Relaxed structures: Li2Lu2Pd2SiGe

In Li2Lu2Pd2SiGe, every Ge atom was replaced by Sn or Pb. Each began in the structure of Li2Lu2Pd2SiGe, and the atoms and the lattice relaxed within its symmetry.

Li2Lu2Pd2SiGe (R3m), relaxed in r2SCAN:
{"group": "R3m", "cell": {"a": 4.501, "c": 22.042}, "sites": [["Ge", "3a", 0, 0, 0.8748], ["Li", "3a", 0, 0, 0.0003], ["Li", "3a", 0, 0, 0.4996], ["Lu", "3a", 0, 0, 0.1249], ["Lu", "3a", 0, 0, 0.6251], ["Pd", "3a", 0, 0, 0.2522], ["Pd", "3a", 0, 0, 0.7482], ["Si", "3a", 0, 0, 0.375]]}

Li2Lu2Pd2SiGe (R3m), relaxed in PBEsol:
{"group": "R3m", "cell": {"a": 4.47, "c": 21.89}, "sites": [["Ge", "3a", 0, 0, 0.8748], ["Li", "3a", 0, 0, 0.0003], ["Li", "3a", 0, 0, 0.4995], ["Lu", "3a", 0, 0, 0.1249], ["Lu", "3a", 0, 0, 0.6251], ["Pd", "3a", 0, 0, 0.2519], ["Pd", "3a", 0, 0, 0.7484], ["Si", "3a", 0, 0, 0.375]]}

Li2Lu2Pd2SiGe (R3m), relaxed in HSE06:
{"group": "R3m", "cell": {"a": 4.512, "c": 22.098}, "sites": [["Ge", "3a", 0, 0, 0.1251], ["Li", "3a", 0, 0, 0.5005], ["Li", "3a", 0, 0, 0.9996], ["Lu", "3a", 0, 0, 0.3749], ["Lu", "3a", 0, 0, 0.8751], ["Pd", "3a", 0, 0, 0.2516], ["Pd", "3a", 0, 0, 0.7482], ["Si", "3a", 0, 0, 0.625]]}

Li2Lu2Pd2SnSi (R3m), relaxed in PBEsol:
{"group": "R3m", "cell": {"a": 4.55, "c": 22.288}, "sites": [["Li", "3a", 0, 0, 0.0014], ["Li", "3a", 0, 0, 0.4973], ["Lu", "3a", 0, 0, 0.1231], ["Lu", "3a", 0, 0, 0.6269], ["Pd", "3a", 0, 0, 0.2543], ["Pd", "3a", 0, 0, 0.7476], ["Si", "3a", 0, 0, 0.3743], ["Sn", "3a", 0, 0, 0.8751]]}

Li2Lu2Pd2SnSi (R3m), relaxed in HSE06:
{"group": "R3m", "cell": {"a": 4.594, "c": 22.497}, "sites": [["Li", "3a", 0, 0, 0.5026], ["Li", "3a", 0, 0, 0.9987], ["Lu", "3a", 0, 0, 0.373], ["Lu", "3a", 0, 0, 0.877], ["Pd", "3a", 0, 0, 0.2522], ["Pd", "3a", 0, 0, 0.746], ["Si", "3a", 0, 0, 0.6257], ["Sn", "3a", 0, 0, 0.1248]]}

Li2Lu2Pd2PbSi (R3m), relaxed in PBEsol:
{"group": "R3m", "cell": {"a": 4.578, "c": 22.507}, "sites": [["Li", "3a", 0, 0, 0.5035], ["Li", "3a", 0, 0, 0.9987], ["Lu", "3a", 0, 0, 0.3728], ["Lu", "3a", 0, 0, 0.8777], ["Pb", "3a", 0, 0, 0.1253], ["Pd", "3a", 0, 0, 0.2541], ["Pd", "3a", 0, 0, 0.7423], ["Si", "3a", 0, 0, 0.6256]]}

Li2Lu2Pd2PbSi (R3m), relaxed in HSE06:
{"group": "R3m", "cell": {"a": 4.622, "c": 22.701}, "sites": [["Li", "3a", 0, 0, 0.5034], ["Li", "3a", 0, 0, 0.9988], ["Lu", "3a", 0, 0, 0.3728], ["Lu", "3a", 0, 0, 0.8778], ["Pb", "3a", 0, 0, 0.1252], ["Pd", "3a", 0, 0, 0.2539], ["Pd", "3a", 0, 0, 0.7425], ["Si", "3a", 0, 0, 0.6256]]}

Li2Lu2Pd2SnSi (R3m), held on the lattice of Li2Lu2Pd2SiGe, relaxed in r2SCAN:
{"group": "R3m", "cell": {"a": 4.501, "c": 22.042}, "sites": [["Li", "3a", 0, 0, 0.0015], ["Li", "3a", 0, 0, 0.4972], ["Lu", "3a", 0, 0, 0.1231], ["Lu", "3a", 0, 0, 0.6269], ["Pd", "3a", 0, 0, 0.2543], ["Pd", "3a", 0, 0, 0.7475], ["Si", "3a", 0, 0, 0.3745], ["Sn", "3a", 0, 0, 0.875]]}

Li2Lu2Pd2SnSi (R3m), held on the lattice of Li2Lu2Pd2SiGe, relaxed in PBEsol:
{"group": "R3m", "cell": {"a": 4.47, "c": 21.89}, "sites": [["Li", "3a", 0, 0, 0.5028], ["Li", "3a", 0, 0, 0.9984], ["Lu", "3a", 0, 0, 0.3732], ["Lu", "3a", 0, 0, 0.8768], ["Pd", "3a", 0, 0, 0.2524], ["Pd", "3a", 0, 0, 0.7459], ["Si", "3a", 0, 0, 0.6255], ["Sn", "3a", 0, 0, 0.1249]]}

Li2Lu2Pd2SnSi (R3m), held on the lattice of Li2Lu2Pd2SiGe, relaxed in HSE06:
{"group": "R3m", "cell": {"a": 4.512, "c": 22.099}, "sites": [["Li", "3a", 0, 0, 0.5027], ["Li", "3a", 0, 0, 0.9985], ["Lu", "3a", 0, 0, 0.3731], ["Lu", "3a", 0, 0, 0.8769], ["Pd", "3a", 0, 0, 0.2522], ["Pd", "3a", 0, 0, 0.7461], ["Si", "3a", 0, 0, 0.6255], ["Sn", "3a", 0, 0, 0.1249]]}
